Relaxed structures: TaNb3C4

In TaNb3C4 at 3 GPa, every C atom was replaced by P or As. Each began in the structure of TaNb3C4, and the atoms and the lattice relaxed at 3 GPa within its symmetry.

TaNb3C4 (P21/m), at 3 GPa, relaxed in r2SCAN (VASP):
{"group": "P2_1/m", "cell": {"a": 6.311, "b": 4.471, "c": 7.049, "beta": 116.54}, "sites": [["C", "2e", 0.0618, 0.75, 0.3767], ["C", "2e", 0.1867, 0.25, 0.127], ["C", "2e", 0.3098, 0.75, 0.873], ["C", "2e", 0.4349, 0.25, 0.6231], ["Nb", "2e", 0.1879, 0.75, 0.1241], ["Nb", "2e", 0.315, 0.25, 0.8789], ["Nb", "2e", 0.4392, 0.75, 0.6276], ["Ta", "2e", 0.0621, 0.25, 0.3732]]}

TaNb3P4 (P21/m), at 3 GPa, relaxed in r2SCAN (VASP):
{"group": "P2_1/m", "cell": {"a": 7.235, "b": 4.925, "c": 8.094, "beta": 116.09}, "sites": [["Nb", "2e", 0.0895, 0.25, 0.8558], ["Nb", "2e", 0.1463, 0.75, 0.6073], ["Nb", "2e", 0.4218, 0.75, 0.0805], ["P", "2e", 0.0608, 0.75, 0.8926], ["P", "2e", 0.2291, 0.25, 0.6368], ["P", "2e", 0.3199, 0.75, 0.3799], ["P", "2e", 0.4507, 0.25, 0.1538], ["Ta", "2e", 0.2664, 0.25, 0.3575]]}

TaNb3As4 (P21/m), at 3 GPa, relaxed in r2SCAN (VASP):
{"group": "P2_1/m", "cell": {"a": 8.081, "b": 4.798, "c": 8.383, "beta": 118.1}, "sites": [["As", "2e", 0.0246, 0.75, 0.9066], ["As", "2e", 0.3075, 0.25, 0.7255], ["As", "2e", 0.3379, 0.75, 0.405], ["As", "2e", 0.3602, 0.25, 0.1217], ["Nb", "2e", 0.0321, 0.25, 0.7967], ["Nb", "2e", 0.1272, 0.75, 0.5829], ["Nb", "2e", 0.3626, 0.75, 0.9544], ["Ta", "2e", 0.2624, 0.25, 0.4029]]}

TaNb3As4 (P21/m), at 3 GPa, relaxed in PBEsol (VASP):
{"group": "P2_1/m", "cell": {"a": 7.998, "b": 4.743, "c": 8.324, "beta": 118.09}, "sites": [["As", "2e", 0.025, 0.75, 0.9135], ["As", "2e", 0.3147, 0.25, 0.7298], ["As", "2e", 0.3447, 0.75, 0.402], ["As", "2e", 0.3567, 0.25, 0.1215], ["Nb", "2e", 0.0295, 0.25, 0.7918], ["Nb", "2e", 0.1304, 0.75, 0.5836], ["Nb", "2e", 0.3603, 0.75, 0.9512], ["Ta", "2e", 0.2588, 0.25, 0.4021]]}
